Relaxed structures from a DFT study of Cl on F's site in AlF3 (R-3c)

They can include metastable forms and reference structures, such as a clean host or a free molecule. Learned potentials proposed many of the starting structures, and made any amorphous part.

A periodic cell (Al38ClF113, charge +2), relaxed in r2SCAN:
152
Lattice="0 0 -12.4844 7.326 9.8692 4.1615 12.21 -1.4099 -4.1615" pbc="T T T"
F 12.95 -0.325 -15.125
Al 12.2 1.566 -14.451
F 6.283 0.336 -13.537
F 11.171 0.46 -13.529
F 8.726 1.046 -13.508
F 11.74 2.943 -13.506
F 13.617 1.247 -13.339
Al 4.875 -0.011 -12.48
Al 9.75 0.013 -12.483
Al 12.235 4.305 -12.431
F 10.904 -1.02 -11.496
F 8.372 3.11 -11.51
F 15.702 7.417 -11.468
F 3.395 -0.378 -11.386
F 8.37 -0.365 -11.426
F 5.256 1.373 -11.41
F 10.232 1.39 -11.438
F 13.27 3.198 -11.434
F 5.923 3.856 -11.431
F 10.814 3.896 -11.4
F 15.694 3.986 -11.383
F 12.709 5.685 -11.428
F 18.233 8.063 -11.4
Al 4.876 2.816 -10.41
Al 9.772 2.787 -10.422
Al 17.08 7.015 -10.426
Al 12.222 7.067 -10.389
Al 12.21 -1.238 -10.311
Al 14.674 2.953 -10.313
F 11.197 5.899 -9.459
Cl 0.865 0 -9.368
F 6.884 -0.016 -9.361
F 3.721 1.742 -9.398
F 8.739 1.705 -9.412
F 9.272 4.162 -9.402
F 6.298 5.929 -9.427
F 16.052 6.005 -9.379
F 8.753 6.648 -9.376
F 16.779 8.452 -9.369
F 11.734 0.068 -9.273
F 13.643 1.814 -9.347
F 6.258 2.435 -9.342
F 11.178 2.498 -9.319
F 4.417 4.195 -9.344
F 14.172 4.308 -9.312
F 13.621 6.766 -9.3
F 11.732 8.444 -9.328
Al 9.788 5.515 -8.408
Al 7.324 9.691 -8.428
Al 7.333 1.376 -8.336
Al 12.223 1.486 -8.265
Al 4.886 5.629 -8.341
Al 14.647 5.689 -8.282
Al 2.501 1.698 -8.122
F 8.415 8.563 -7.498
F 10.38 6.886 -7.397
F 8.367 0.325 -7.294
F 3.394 0.389 -7.337
F 13.239 0.358 -7.286
F 5.888 1.068 -7.286
F 7.785 2.781 -7.323
F 5.917 4.548 -7.332
F 10.808 4.482 -7.339
F 15.724 4.614 -7.31
F 8.381 5.26 -7.287
F 5.343 7.052 -7.322
F 15.102 7.072 -7.255
F 13.213 8.8 -7.282
F 10.823 1.094 -7.196
F 12.696 2.851 -7.237
F 3.054 2.991 -7.164
F 13.239 5.339 -7.216
F 1.086 1.308 -7.074
Al 9.827 8.181 -6.442
Al 7.339 4.153 -6.294
Al 4.875 0.024 -6.243
Al 9.787 -0.007 -6.229
Al 12.21 4.251 -6.221
Al 14.648 8.461 -6.227
F 8.741 7.216 -5.386
F 6.301 3.106 -5.261
F 18.549 7.417 -5.309
F 6.296 -0.337 -5.207
F 4.416 1.443 -5.231
F 9.37 1.383 -5.169
F 14.235 1.426 -5.208
F 11.201 3.175 -5.192
F 8.745 3.855 -5.198
F 6.857 5.518 -5.225
F 11.733 5.673 -5.212
F 16.702 5.669 -5.241
F 13.582 7.415 -5.221
F 6.292 7.988 -5.215
F 11.051 8.135 -5.169
F 16.084 8.132 -5.178
F 11.226 -0.366 -5.1
F 13.611 3.91 -5.135
F 3.877 3.991 -5.106
Al 7.323 6.894 -4.279
Al 4.898 2.84 -4.165
Al 9.784 2.808 -4.157
Al 14.681 2.834 -4.179
Al 12.195 7.057 -4.15
Al 17.118 7.055 -4.178
F 8.059 8.779 -3.594
F 5.91 1.748 -3.156
F 10.883 1.713 -3.151
F 8.394 6.082 -3.154
F 12.573 8.498 -3.154
F 2.825 0.005 -3.12
F 7.758 -0.001 -3.129
F 13.274 2.355 -3.1
F 3.489 2.483 -3.101
F 8.388 2.455 -3.09
F 10.205 4.227 -3.113
F 15.063 4.217 -3.106
F 5.37 4.253 -3.129
F 13.237 6.008 -3.134
F 10.794 6.709 -3.097
F 15.704 6.698 -3.121
F 6.016 6.763 -3.086
F 17.581 8.457 -3.12
Al 2.454 1.432 -2.086
Al 7.314 1.397 -2.094
Al 9.795 5.637 -2.059
Al 4.919 5.656 -2.089
Al 14.664 5.652 -2.085
F 6.882 2.803 -1.063
F 3.874 4.599 -1.07
F 8.746 4.561 -1.093
F 11.163 8.837 -1.072
F 16.096 8.793 -1.051
F 8.737 9.494 -1.09
F 1.413 0.387 -0.987
F 3.837 1.046 -1.007
F 13.635 4.59 -1.047
F 6.323 5.293 -1.03
F 16.087 5.29 -1.046
F 11.199 5.356 -0.984
F 9.334 7.055 -1.048
F 14.237 7.062 -1.047
Al 7.334 4.189 -0.026
Al 9.776 8.447 0.003
Al 14.649 8.471 -0.012
F 5.947 7.361 0.946
F 3.48 3.164 1.009
F 7.799 5.583 1.007
F 10.812 7.405 1.023
F 8.357 8.093 1.044
F 13.24 8.143 1.066
Al 7.338 6.963 2.02
F 6.847 8.381 3.026

A periodic cell (Al38ClF113, charge +1, atomic moments summing to 0.9 μB), relaxed in r2SCAN:
152
Lattice="0 0 -12.4844 7.326 9.8692 4.1615 12.21 -1.4099 -4.1615" pbc="T T T"
F 12.707 -0.055 -15.536
Al 12.202 1.463 -14.561
F 6.307 0.344 -13.525
F 11.213 0.378 -13.535
F 8.755 1.058 -13.527
F 11.774 2.854 -13.532
F 13.646 1.2 -13.436
Al 4.883 -0.006 -12.487
Al 9.771 0 -12.493
Al 12.222 4.246 -12.474
F 10.853 -1.046 -11.473
F 10.212 1.393 -11.457
F 8.342 3.127 -11.475
F 3.424 -0.384 -11.418
F 8.359 -0.352 -11.44
F 5.259 1.392 -11.42
F 3.445 3.169 -11.44
F 13.251 3.176 -11.434
F 5.896 3.874 -11.442
F 10.793 3.878 -11.441
F 15.669 3.974 -11.399
F 12.665 5.65 -11.45
F 15.692 7.404 -11.449
F 18.184 8.091 -11.416
Al 12.215 -1.374 -10.354
Al 4.872 2.827 -10.404
Al 9.77 2.785 -10.429
Al 12.219 7.045 -10.403
Al 17.101 7.038 -10.405
Al 14.663 2.926 -10.331
Cl 1.306 0.001 -9.363
F 6.895 0.001 -9.363
F 8.748 1.725 -9.386
F 3.79 1.756 -9.36
F 13.648 1.793 -9.354
F 6.282 2.464 -9.356
F 11.193 2.473 -9.363
F 9.305 4.174 -9.401
F 11.203 5.907 -9.433
F 6.31 5.968 -9.373
F 16.08 5.998 -9.353
F 8.763 6.669 -9.373
F 16.722 8.456 -9.367
F 11.761 0.003 -9.316
F 4.44 4.22 -9.342
F 14.191 4.292 -9.323
F 13.639 6.74 -9.339
F 11.767 8.442 -9.344
Al 9.778 5.539 -8.394
Al 7.324 1.404 -8.328
Al 12.213 1.431 -8.307
Al 4.883 5.648 -8.32
Al 14.651 5.68 -8.288
Al 2.484 1.643 -8.156
F 8.4 8.637 -7.462
F 10.326 6.913 -7.369
F 8.337 0.339 -7.285
F 3.42 0.388 -7.303
F 13.233 0.35 -7.29
F 5.884 1.072 -7.284
F 10.788 1.084 -7.258
F 7.75 2.814 -7.299
F 12.655 2.828 -7.273
F 10.783 4.494 -7.325
F 5.895 4.569 -7.29
F 15.674 4.593 -7.275
F 8.36 5.284 -7.296
F 13.213 5.329 -7.257
F 5.329 7.057 -7.287
F 15.083 7.069 -7.259
F 13.218 8.806 -7.282
F 3.002 2.961 -7.193
F 1.07 1.234 -7.103
Al 9.811 8.23 -6.405
Al 7.327 4.214 -6.258
Al 4.882 0.015 -6.236
Al 9.77 0.005 -6.242
Al 12.206 4.233 -6.242
Al 14.651 8.47 -6.229
F 8.764 7.259 -5.291
F 6.309 -0.341 -5.205
F 11.203 -0.332 -5.168
F 4.444 1.44 -5.219
F 9.345 1.412 -5.202
F 14.235 1.416 -5.204
F 6.311 3.152 -5.215
F 11.201 3.168 -5.197
F 8.754 3.889 -5.207
F 13.635 3.903 -5.193
F 6.886 5.607 -5.199
F 16.674 5.646 -5.199
F 11.76 5.654 -5.215
F 13.606 7.41 -5.206
F 18.526 7.385 -5.235
F 6.331 8.077 -5.197
F 11.117 8.118 -5.201
F 16.079 8.125 -5.186
F 3.876 3.974 -5.129
Al 4.891 2.842 -4.156
Al 9.767 2.822 -4.168
Al 14.656 2.831 -4.171
Al 7.322 6.995 -4.167
Al 12.197 7.047 -4.155
Al 17.096 7.05 -4.158
F 7.824 8.515 -3.191
F 2.866 0.002 -3.121
F 7.746 0.002 -3.124
F 10.8 1.735 -3.143
F 5.895 1.751 -3.132
F 3.467 2.486 -3.112
F 8.346 2.477 -3.12
F 13.224 2.464 -3.127
F 5.33 4.242 -3.107
F 10.191 4.225 -3.115
F 15.068 4.232 -3.122
F 8.345 5.994 -3.117
F 13.219 5.993 -3.12
F 5.924 6.732 -3.096
F 10.772 6.706 -3.12
F 15.667 6.712 -3.119
F 12.584 8.482 -3.141
F 17.531 8.461 -3.118
Al 2.449 1.421 -2.089
Al 7.324 1.409 -2.088
Al 4.891 5.647 -2.07
Al 9.777 5.632 -2.067
Al 14.655 5.644 -2.08
F 1.424 0.354 -1.051
F 11.184 8.822 -1.055
F 3.858 1.055 -1.023
F 6.898 2.814 -1.05
F 3.876 4.574 -1.041
F 8.761 4.562 -1.045
F 13.645 4.571 -1.044
F 6.318 5.299 -1.032
F 11.207 5.315 -1.028
F 16.09 5.301 -1.044
F 9.351 7.048 -1.037
F 14.236 7.053 -1.038
F 16.089 8.804 -1.042
F 8.748 9.517 -1.029
Al 7.327 4.215 -0.008
Al 9.775 8.453 0.009
Al 14.657 8.463 -0.002
F 7.754 5.614 1.039
F 5.905 7.378 1.017
F 10.798 7.393 1.033
F 8.35 8.102 1.047
F 13.232 8.123 1.05
Al 7.327 7.023 2.064
F 6.879 8.451 3.075
Al 7.332 9.832 4.111

A periodic cell (Al38ClF113, charge +3, atomic moments summing to 0.9 μB), relaxed in r2SCAN:
152
Lattice="0 0 -12.4844 7.326 9.8692 4.1615 12.21 -1.4099 -4.1615" pbc="T T T"
F 12.525 -0.01 -15.618
Al 12.009 1.492 -14.653
F 6.45 0.349 -13.596
F 13.826 0.794 -13.649
F 8.831 1.107 -13.598
F 11.252 0.352 -13.547
F 11.859 2.785 -13.503
Al 5.066 0.047 -12.642
Al 9.758 -0.001 -12.507
Al 12.23 4.266 -12.48
F 10.806 -1.058 -11.481
F 8.32 -0.317 -11.476
F 10.226 1.388 -11.489
F 8.345 3.114 -11.519
F 13.267 3.179 -11.455
F 5.933 3.922 -11.502
F 10.798 3.874 -11.472
F 12.678 5.67 -11.476
F 5.186 1.404 -11.433
F 3.478 3.23 -11.384
F 15.67 3.997 -11.397
F 15.677 7.391 -11.448
F 18.126 8.097 -11.449
Cl 2.423 0.919 -10.688
Al 9.769 2.772 -10.465
Al 4.978 2.936 -10.442
Al 17.081 7.032 -10.393
Al 12.231 7.055 -10.43
Al 14.656 2.982 -10.311
F 11.204 5.912 -9.47
F 6.864 0.035 -9.393
F 11.849 0.007 -9.411
F 8.75 1.717 -9.409
F 13.661 1.786 -9.385
F 6.319 2.495 -9.395
F 11.195 2.475 -9.4
F 9.271 4.16 -9.448
F 6.313 5.953 -9.401
F 8.77 6.678 -9.401
F 16.697 8.476 -9.391
F 4.447 4.221 -9.331
F 14.147 4.321 -9.319
F 16.068 5.995 -9.34
F 13.624 6.766 -9.335
F 11.783 8.481 -9.339
F 3.929 1.725 -9.217
Al 9.769 5.508 -8.467
Al 7.335 1.417 -8.339
Al 12.212 1.427 -8.346
Al 4.881 5.684 -8.326
Al 14.634 5.697 -8.28
Al 2.585 1.579 -7.956
F 1.054 1.058 -7.372
F 10.763 4.502 -7.365
F 10.349 6.917 -7.448
F 3.433 0.269 -7.273
F 8.305 0.328 -7.312
F 13.211 0.357 -7.268
F 5.862 1.077 -7.314
F 10.773 1.065 -7.328
F 7.734 2.843 -7.324
F 12.648 2.832 -7.303
F 5.879 4.586 -7.314
F 15.619 4.587 -7.256
F 8.354 5.344 -7.32
F 13.191 5.356 -7.253
F 5.344 7.073 -7.293
F 15.052 7.1 -7.266
F 13.177 8.869 -7.299
F 10.655 9.48 -7.296
F 3 3.003 -7.201
F 8.366 8.741 -7.184
Al 9.741 0.013 -6.294
Al 12.19 4.241 -6.28
Al 7.295 4.253 -6.284
Al 9.681 7.948 -6.318
Al 4.942 -0.01 -6.201
Al 14.645 8.498 -6.236
F 4.441 1.448 -5.252
F 9.32 1.449 -5.281
F 8.748 3.973 -5.276
F 11.713 5.693 -5.255
F 13.532 7.462 -5.252
F 6.358 -0.319 -5.205
F 11.188 -0.325 -5.237
F 6.302 3.172 -5.236
F 11.183 3.177 -5.243
F 13.585 3.886 -5.182
F 6.836 5.63 -5.201
F 16.635 5.627 -5.174
F 8.7 7.232 -5.157
F 18.497 7.377 -5.225
F 6.319 8.11 -5.198
F 16.048 8.129 -5.193
F 11.007 8.199 -5.225
F 14.253 1.379 -5.144
F 3.861 3.981 -5.129
Al 9.715 2.886 -4.27
Al 4.891 2.847 -4.163
Al 14.637 2.857 -4.174
Al 12.193 7.044 -4.152
Al 17.072 7.045 -4.161
Al 7.222 6.996 -4.101
F 7.817 0.034 -3.175
F 5.907 1.742 -3.159
F 10.669 1.759 -3.204
F 8.312 2.567 -3.21
F 10.195 4.251 -3.185
F 10.738 6.735 -3.162
F 7.751 8.463 -3.167
F 2.825 -0.004 -3.102
F 13.224 2.391 -3.088
F 3.469 2.466 -3.109
F 5.306 4.24 -3.105
F 15.035 4.24 -3.125
F 8.281 5.966 -3.087
F 13.204 5.991 -3.14
F 5.814 6.749 -3.09
F 15.645 6.727 -3.117
F 12.591 8.475 -3.148
F 17.519 8.462 -3.143
Al 7.398 1.46 -2.176
Al 2.432 1.42 -2.101
Al 4.848 5.637 -2.06
Al 9.77 5.637 -2.104
Al 14.642 5.665 -2.082
Al 7.299 9.833 -2.075
F 6.914 2.813 -1.09
F 8.798 4.537 -1.085
F 13.644 4.57 -1.059
F 6.322 5.304 -1.066
F 11.217 5.277 -1.084
F 16.083 5.307 -1.057
F 9.375 7.042 -1.051
F 16.105 8.799 -1.062
F 8.768 9.517 -1.088
F 1.436 0.339 -0.95
F 3.875 1.044 -1.017
F 3.858 4.551 -1.03
F 14.216 7.066 -1.038
F 11.222 8.827 -1.02
Al 7.37 4.228 -0.072
Al 19.438 8.411 -0.099
Al 9.771 8.453 -0.01
Al 14.683 8.465 -0.003
F 7.788 5.615 0.993
F 5.893 7.383 1.024
F 10.8 7.415 1.039
F 8.335 8.109 1.018
F 13.247 8.165 1.059
Al 7.331 7 2.022
F 6.924 8.399 3.112

A periodic cell (Al38ClF113, charge +2), relaxed in r2SCAN:
152
Lattice="0 0 -12.4844 7.326 9.8692 4.1615 12.21 -1.4099 -4.1615" pbc="T T T"
F 12.589 0.082 -15.648
Al 12.174 1.514 -14.582
F 6.288 0.337 -13.54
F 11.205 0.421 -13.522
F 8.735 1.057 -13.529
F 13.712 1.221 -13.497
F 11.771 2.866 -13.514
F 16.086 5.29 -13.511
Al 4.885 -0.013 -12.489
Al 9.749 0.007 -12.497
Al 12.209 4.254 -12.45
F 10.84 -1.081 -11.474
F 5.282 1.416 -11.475
F 10.198 1.384 -11.454
F 8.324 3.135 -11.478
F 5.889 3.931 -11.469
F 8.357 -0.37 -11.436
F 13.232 3.168 -11.415
F 10.773 3.882 -11.434
F 15.658 3.954 -11.396
F 12.656 5.652 -11.429
F 15.692 7.419 -11.449
F 18.176 8.119 -11.408
Al 4.904 2.862 -10.475
Al 9.75 2.781 -10.437
Al 17.081 7.022 -10.397
Al 12.205 7.051 -10.395
Al 14.644 2.94 -10.312
F 11.867 0 -9.465
F 3.872 1.707 -9.471
F 6.857 0.009 -9.386
F 8.73 1.718 -9.399
F 13.648 1.773 -9.355
F 6.287 2.491 -9.397
F 11.187 2.461 -9.387
F 9.277 4.165 -9.404
F 11.18 5.912 -9.427
F 8.762 6.685 -9.359
F 16.743 8.452 -9.365
Cl 1.004 -0.002 -9.349
F 4.429 4.2 -9.343
F 14.16 4.294 -9.31
F 6.314 5.97 -9.348
F 16.058 5.996 -9.345
F 13.619 6.747 -9.321
F 11.74 8.435 -9.324
Al 7.291 1.419 -8.36
Al 9.755 5.52 -8.403
Al 12.201 1.42 -8.33
Al 2.635 1.725 -8.29
Al 4.875 5.636 -8.313
Al 14.629 5.679 -8.276
F 1.07 0.899 -7.653
F 3.431 0.426 -7.376
F 10.731 1.049 -7.363
F 10.277 6.929 -7.381
F 8.263 0.332 -7.315
F 13.181 0.332 -7.271
F 5.85 1.089 -7.311
F 7.73 2.813 -7.314
F 12.622 2.815 -7.277
F 10.763 4.508 -7.318
F 5.874 4.557 -7.285
F 15.637 4.584 -7.259
F 8.338 5.284 -7.303
F 13.184 5.334 -7.254
F 5.317 7.055 -7.284
F 13.21 8.794 -7.275
F 2.96 2.943 -7.174
F 15.073 7.059 -7.242
F 10.775 9.439 -7.177
F 8.417 8.992 -6.87
Al 9.682 0.037 -6.296
Al 7.311 4.202 -6.262
Al 9.978 8.144 -6.259
Al 4.88 0.028 -6.233
Al 12.191 4.233 -6.241
Al 14.642 8.463 -6.219
Al 19.431 8.327 -6.15
F 11.135 -0.259 -5.262
F 6.286 -0.32 -5.184
F 9.308 1.449 -5.249
F 14.2 1.415 -5.192
F 4.417 1.452 -5.234
F 6.294 3.147 -5.214
F 11.184 3.178 -5.197
F 8.742 3.908 -5.217
F 13.623 3.916 -5.198
F 6.886 5.6 -5.207
F 11.748 5.683 -5.213
F 8.842 7.244 -5.212
F 13.622 7.395 -5.168
F 6.328 8.033 -5.205
F 16.062 8.115 -5.168
F 3.857 3.971 -5.125
F 16.637 5.617 -5.149
F 18.468 7.322 -5.132
F 11.212 8.177 -5.079
Al 12.096 -1.27 -4.254
Al 9.736 2.841 -4.176
Al 14.637 2.847 -4.171
Al 4.872 2.837 -4.148
Al 7.298 6.947 -4.135
Al 12.246 7.015 -4.085
Al 17.019 7.022 -4.096
F 2.805 0.003 -3.111
F 7.74 0.011 -3.123
F 5.87 1.744 -3.131
F 10.746 1.769 -3.136
F 3.441 2.47 -3.105
F 8.315 2.491 -3.131
F 13.202 2.529 -3.124
F 5.304 4.229 -3.097
F 10.188 4.233 -3.117
F 15.074 4.234 -3.109
F 8.331 5.939 -3.105
F 13.204 5.93 -3.08
F 5.862 6.7 -3.107
F 10.774 6.709 -3.102
F 15.602 6.721 -3.078
F 7.71 8.378 -3.067
F 12.618 8.461 -3.077
F 17.475 8.462 -3.111
Al 2.42 1.423 -2.073
Al 7.305 1.418 -2.092
Al 4.858 5.633 -2.059
Al 9.778 5.629 -2.058
Al 14.641 5.62 -2.035
F 6.889 2.827 -1.052
F 16.054 8.828 -1.051
F 11.141 8.859 -1.07
F 8.732 9.531 -1.091
F 1.403 0.345 -0.974
F 3.81 1.027 -0.996
F 13.649 4.546 -1.005
F 3.858 4.554 -1.04
F 8.772 4.566 -1.03
F 6.315 5.318 -1.042
F 11.208 5.325 -1.014
F 14.214 7.043 -1.007
F 9.333 7.057 -1.04
Al 7.331 4.238 -0.021
Al 9.753 8.457 0.006
Al 14.635 8.472 0.008
F 3.433 3.173 1.034
F 7.742 5.643 1.042
F 10.785 7.41 1.032
F 8.308 8.125 1.042
F 5.857 7.415 1.128
F 13.219 8.133 1.07
Al 7.322 7.036 2.095
F 6.988 8.458 3.232

A periodic cell (Al16ClF47, charge +3, net moment 1 μB), relaxed in HSE06:
64
Lattice="-4.884 -8.4593 0 -9.768 0 0 -4.884 -2.8198 -8.323" pbc="T T T"
Al -7.315 -7.041 -8.304
F -11.303 -8.214 -7.376
F -11.575 -5.759 -7.405
F -14.305 -9.848 -7.288
F -13.582 -7.266 -7.265
F -7.009 -5.634 -7.271
F -6.327 -3.216 -7.305
F -9.457 -9.929 -7.201
F -16.026 -8.033 -7.185
F -8.759 -7.504 -7.232
F -13.61 -3.974 -7.155
F -8.807 -3.806 -7.248
F -11.32 -3.177 -7.224
Cl -17.115 -10.356 -6.488
Al -14.537 -8.358 -6.256
Al -9.961 -8.398 -6.306
Al -12.287 -4.729 -6.288
Al -7.349 -4.236 -6.209
F -8.136 -9.101 -5.307
F -13.182 -8.807 -5.225
F -10.218 -7.02 -5.241
F -8.442 -5.246 -5.208
F -5.9 -4.649 -5.223
F -10.966 -4.529 -5.175
F -7.676 -2.803 -5.194
F -15.598 -9.623 -5.066
F -10.728 -9.451 -5.13
F -15.083 -7.129 -5.081
F -13.25 -5.502 -5.146
Al -9.789 -5.653 -4.121
Al -4.945 -5.657 -4.084
Al -7.324 -1.418 -4.123
Al -7.16 -9.73 -3.79
F -8.729 -6.778 -3.184
F -4.41 -4.169 -3.221
F -11.875 -8.47 -3.069
F -6.703 -8.292 -3.076
F -11.207 -6.028 -3.106
F -6.374 -5.827 -3.063
F -9.361 -4.274 -3.091
F -11.222 -2.59 -3.099
F -6.274 -2.441 -3.096
F -8.795 -1.798 -3.149
F -3.801 -1.717 -3.137
F -13.714 -6.678 -2.985
Al -7.314 -6.926 -2.07
Al -9.726 -2.873 -2.052
Al -4.875 -2.857 -2.082
Al -12.237 -7.061 -2.043
F -8.215 -8.146 -1.119
F -7.931 -5.635 -1.056
F -5.889 -3.997 -1.133
F -3.461 -3.216 -1.053
F -10.204 -1.414 -1.084
F -10.771 -7.464 -1.008
F -5.902 -7.292 -0.995
F -10.741 -3.88 -0.981
F -8.284 -3.103 -1.038
F -5.242 -1.429 -1.002
F -13.224 -8.127 -0.9
F -12.558 -5.682 -0.947
Al -9.588 -8.427 -0.122
Al -7.327 -4.279 -0.128
Al -0.096 -0.033 -0.052

A periodic cell (Al16ClF47, charge +2), relaxed in HSE06:
64
Lattice="-4.884 -8.4593 0 -9.768 0 0 -4.884 -2.8198 -8.323" pbc="T T T"
Al -14.662 -11.243 -8.3
F -13.547 -4.105 -7.504
F -11.06 -8.204 -7.391
F -16.024 -8.106 -7.353
F -11.559 -5.776 -7.382
F -14.229 -9.892 -7.251
F -8.704 -7.515 -7.252
F -6.974 -5.651 -7.319
F -8.746 -3.851 -7.31
F -13.534 -7.435 -7.233
F -11.241 -3.177 -7.186
F -6.21 -3.244 -7.237
F -9.078 -10.213 -6.771
Al -12.155 -4.485 -6.422
Al -14.666 -8.492 -6.275
Al -7.367 -4.25 -6.256
Al -9.789 -8.326 -6.139
F -13.266 -5.459 -5.395
F -15.847 -9.565 -5.28
F -8.45 -5.256 -5.261
F -10.865 -9.368 -5.206
F -15.162 -7.161 -5.188
F -10.282 -6.934 -5.216
F -5.983 -4.729 -5.197
F -7.667 -2.819 -5.203
Cl -4.107 -2.82 -5.205
F -13.335 -8.842 -5.142
F -10.961 -4.531 -5.125
F -8.383 -8.637 -5.007
Al -14.672 -5.768 -4.262
Al -12.252 -9.848 -4.148
Al -9.783 -5.605 -4.129
Al -7.271 -9.614 -3.982
F -4.199 -3.887 -3.625
F -8.652 -6.664 -3.171
F -13.589 -6.584 -3.151
F -9.343 -4.207 -3.153
F -11.241 -2.463 -3.22
F -6.211 -2.394 -3.168
F -11.859 -8.447 -3.083
F -11.143 -5.991 -3.052
F -8.748 -1.788 -3.095
F -6.675 -8.323 -3.022
F -6.177 -5.895 -3.012
F -3.777 -1.536 -2.901
Al -12.206 -7.03 -2.057
Al -9.778 -2.857 -2.106
Al -7.286 -6.984 -2.021
Al -4.895 -2.673 -2.015
F -5.892 -3.925 -1.221
F -8.356 -8.08 -1.06
F -10.823 -3.884 -1.103
F -3.514 -3.226 -1.077
F -10.274 -1.435 -1.137
F -13.281 -8.051 -1
F -10.824 -7.394 -0.978
F -12.663 -5.638 -1.041
F -7.796 -5.639 -1.041
F -8.355 -3.198 -1.022
F -5.892 -7.355 -0.861
F -5.389 -1.385 -0.947
Al -7.285 -4.295 -0.06
Al -9.781 -0.15 -0.07
Al -12.205 -4.247 -0.024

A periodic cell (Al16ClF47, charge +1, net moment 1 μB), relaxed in HSE06:
64
Lattice="-4.884 -8.4593 0 -9.768 0 0 -4.884 -2.8198 -8.323" pbc="T T T"
Al -9.776 -2.817 -8.312
F -13.577 -4.046 -7.469
F -11.17 -8.186 -7.354
F -11.64 -5.76 -7.36
F -14.269 -9.881 -7.261
F -16.066 -8.104 -7.297
F -13.604 -7.398 -7.251
F -8.749 -7.425 -7.283
F -6.928 -5.647 -7.284
F -8.743 -3.861 -7.286
F -6.246 -3.21 -7.256
F -9.265 -9.947 -7.181
F -11.223 -3.19 -7.229
Al -12.173 -4.445 -6.399
Al -14.665 -8.463 -6.243
Al -9.784 -8.42 -6.243
Al -7.331 -4.239 -6.244
F -13.237 -5.418 -5.304
F -15.769 -9.532 -5.223
F -10.794 -9.467 -5.207
F -13.271 -8.828 -5.182
F -15.111 -7.091 -5.165
F -10.231 -7.005 -5.239
F -8.387 -5.271 -5.222
F -10.882 -4.563 -5.182
F -5.911 -4.631 -5.196
Cl -13.388 -2.82 -5.203
F -7.694 -2.819 -5.202
F -8.352 -8.678 -5.101
Al -12.215 -9.86 -4.161
Al -14.667 -5.676 -4.16
Al -9.782 -5.635 -4.161
Al -7.29 -9.652 -4.005
F -8.72 -6.702 -3.153
F -4.382 -4.151 -3.221
F -11.225 -2.449 -3.175
F -11.815 -8.452 -3.12
F -13.633 -6.673 -3.121
F -11.183 -5.995 -3.107
F -9.382 -4.219 -3.143
F -6.245 -2.43 -3.148
F -8.744 -1.779 -3.12
F -6.754 -8.339 -3.041
F -6.286 -5.913 -3.05
F -3.809 -1.593 -2.934
Al -12.208 -7.045 -2.076
Al -9.775 -2.822 -2.093
Al -7.329 -6.989 -2.032
Al -4.887 -2.793 -2.045
F -13.253 -8.092 -1.055
F -10.803 -3.863 -1.065
F -5.919 -3.947 -1.139
F -10.231 -1.384 -1.109
F -8.354 -8.1 -1.048
F -10.806 -7.416 -1.015
F -12.625 -5.639 -1.039
F -7.847 -5.638 -1.042
F -8.354 -3.178 -1.033
F -3.485 -3.185 -1.025
F -5.348 -1.435 -0.972
F -5.918 -7.33 -0.941
Al -7.329 -4.29 -0.049
Al -12.208 -4.233 -0.005
Al -9.771 -0.025 -0.035

A periodic cell (Al16ClF47), relaxed in HSE06:
64
Lattice="-4.884 -8.4593 0 -9.768 0 0 -4.884 -2.8198 -8.323" pbc="T T T"
Al -9.779 -2.831 -8.31
F -13.611 -4.056 -7.489
F -14.271 -9.882 -7.263
F -9.345 -9.842 -7.321
F -16.082 -8.11 -7.288
F -11.198 -8.147 -7.314
F -13.639 -7.409 -7.275
F -8.76 -7.382 -7.294
F -11.702 -5.725 -7.336
F -6.91 -5.644 -7.278
F -8.728 -3.868 -7.28
F -11.204 -3.213 -7.269
F -6.259 -3.192 -7.261
Al -9.763 -8.433 -6.251
Al -12.218 -4.389 -6.347
Al -14.671 -8.464 -6.232
Al -7.311 -4.236 -6.237
F -13.229 -5.491 -5.285
F -15.721 -9.514 -5.197
F -10.779 -9.481 -5.21
F -13.245 -8.823 -5.195
F -15.113 -7.086 -5.169
F -10.23 -7.011 -5.236
F -8.361 -5.275 -5.208
F -10.837 -4.583 -5.206
F -5.896 -4.615 -5.192
Cl -13.213 -2.82 -5.202
F -7.701 -2.819 -5.203
F -8.346 -8.605 -5.117
Al -12.195 -9.862 -4.167
Al -14.647 -5.665 -4.153
Al -9.787 -5.634 -4.172
Al -7.334 -9.709 -4.057
F -11.795 -8.455 -3.124
F -6.819 -8.373 -3.068
F -13.643 -6.717 -3.111
F -8.755 -6.689 -3.129
F -11.198 -5.99 -3.116
F -6.314 -5.951 -3.09
F -4.461 -4.256 -3.083
F -9.387 -4.218 -3.14
F -11.204 -2.427 -3.135
F -6.259 -2.447 -3.143
F -8.729 -1.772 -3.124
F -3.843 -1.584 -2.916
Al -12.208 -7.049 -2.08
Al -7.336 -7.011 -2.053
Al -9.779 -2.807 -2.094
Al -4.876 -2.811 -2.06
F -13.231 -8.106 -1.059
F -5.922 -3.914 -1.086
F -10.221 -1.375 -1.104
F -8.357 -8.095 -1.032
F -10.793 -7.414 -1.031
F -5.922 -7.364 -0.995
F -12.613 -5.638 -1.041
F -7.809 -5.639 -1.041
F -10.793 -3.864 -1.05
F -8.357 -3.183 -1.049
F -3.463 -3.172 -1.021
F -5.338 -1.442 -0.978
Al -7.336 -4.268 -0.028
Al -12.208 -4.229 -0.001
Al -9.76 -0.008 -0.021
